Relaxed structures: TaNiB

In TaNiB at 8 GPa, every Ni atom was replaced by Fe or Cu. Each began in the structure of TaNiB, and the atoms and the lattice relaxed at 8 GPa within its symmetry.

TaNiB (Cmcm), at 8 GPa, relaxed in HSE12s:
{"group": "Cmcm", "cell": {"a": 3.229, "b": 13.003, "c": 3.023}, "sites": [["B", "4c", 0, 0.4651, 0.75], ["Ni", "4c", 0, 0.2957, 0.75], ["Ta", "4c", 0, 0.1001, 0.75]]}

TaFeB (Cmcm), at 8 GPa, spin-polarized, relaxed in r2SCAN:
{"group": "Cmcm", "cell": {"a": 3.183, "b": 13.731, "c": 3.038}, "sites": [["B", "4c", 0, 0.465, 0.75], ["Fe", "4c", 0, 0.2951, 0.75], ["Ta", "4c", 0, 0.0946, 0.75]]}

TaFeB (Cmcm), at 8 GPa, spin-polarized, relaxed in PBEsol:
{"group": "Cmcm", "cell": {"a": 3.16, "b": 13.56, "c": 3.025}, "sites": [["B", "4c", 0, 0.4643, 0.75], ["Fe", "4c", 0, 0.2952, 0.75], ["Ta", "4c", 0, 0.096, 0.75]]}

TaFeB (Cmcm), at 8 GPa, spin-polarized, relaxed in r2SCAN+rVV10:
{"group": "Cmcm", "cell": {"a": 3.175, "b": 13.696, "c": 3.033}, "sites": [["B", "4c", 0, 0.4649, 0.75], ["Fe", "4c", 0, 0.2951, 0.75], ["Ta", "4c", 0, 0.0948, 0.75]]}

TaFeB (Cmcm), at 8 GPa, spin-polarized, relaxed in HSE06:
{"group": "Cmcm", "cell": {"a": 3.198, "b": 13.851, "c": 3.037}, "sites": [["B", "4c", 0, 0.4654, 0.75], ["Fe", "4c", 0, 0.2951, 0.75], ["Ta", "4c", 0, 0.0931, 0.75]]}

TaFeB (Cmcm), at 8 GPa, spin-polarized, relaxed in HSE12s:
{"group": "Cmcm", "cell": {"a": 3.209, "b": 14.108, "c": 3.034}, "sites": [["B", "4c", 0, 0.4668, 0.25], ["Fe", "4c", 0, 0.2953, 0.25], ["Ta", "4c", 0, 0.0904, 0.25]]}

TaCuB (Cmcm), at 8 GPa, relaxed in r2SCAN:
{"group": "Cmcm", "cell": {"a": 3.227, "b": 13.713, "c": 3.002}, "sites": [["B", "4c", 0, 0.468, 0.75], ["Cu", "4c", 0, 0.2916, 0.75], ["Ta", "4c", 0, 0.0929, 0.75]]}

TaCuB (Cmcm), at 8 GPa, relaxed in PBEsol:
{"group": "Cmcm", "cell": {"a": 3.219, "b": 13.605, "c": 2.999}, "sites": [["B", "4c", 0, 0.4675, 0.75], ["Cu", "4c", 0, 0.2919, 0.75], ["Ta", "4c", 0, 0.0932, 0.75]]}

TaCuB (Cmcm), at 8 GPa, relaxed in r2SCAN+rVV10:
{"group": "Cmcm", "cell": {"a": 3.221, "b": 13.66, "c": 2.998}, "sites": [["B", "4c", 0, 0.4677, 0.25], ["Cu", "4c", 0, 0.2915, 0.25], ["Ta", "4c", 0, 0.0932, 0.25]]}

TaCuB (Cmcm), at 8 GPa, relaxed in HSE06:
{"group": "Cmcm", "cell": {"a": 3.238, "b": 13.743, "c": 3.004}, "sites": [["B", "4c", 0, 0.4681, 0.75], ["Cu", "4c", 0, 0.292, 0.75], ["Ta", "4c", 0, 0.0918, 0.75]]}

TaCuB (Cmcm), at 8 GPa, relaxed in HSE12s:
{"group": "Cmcm", "cell": {"a": 3.232, "b": 13.795, "c": 3.0}, "sites": [["B", "4c", 0, 0.4684, 0.25], ["Cu", "4c", 0, 0.292, 0.25], ["Ta", "4c", 0, 0.0914, 0.25]]}
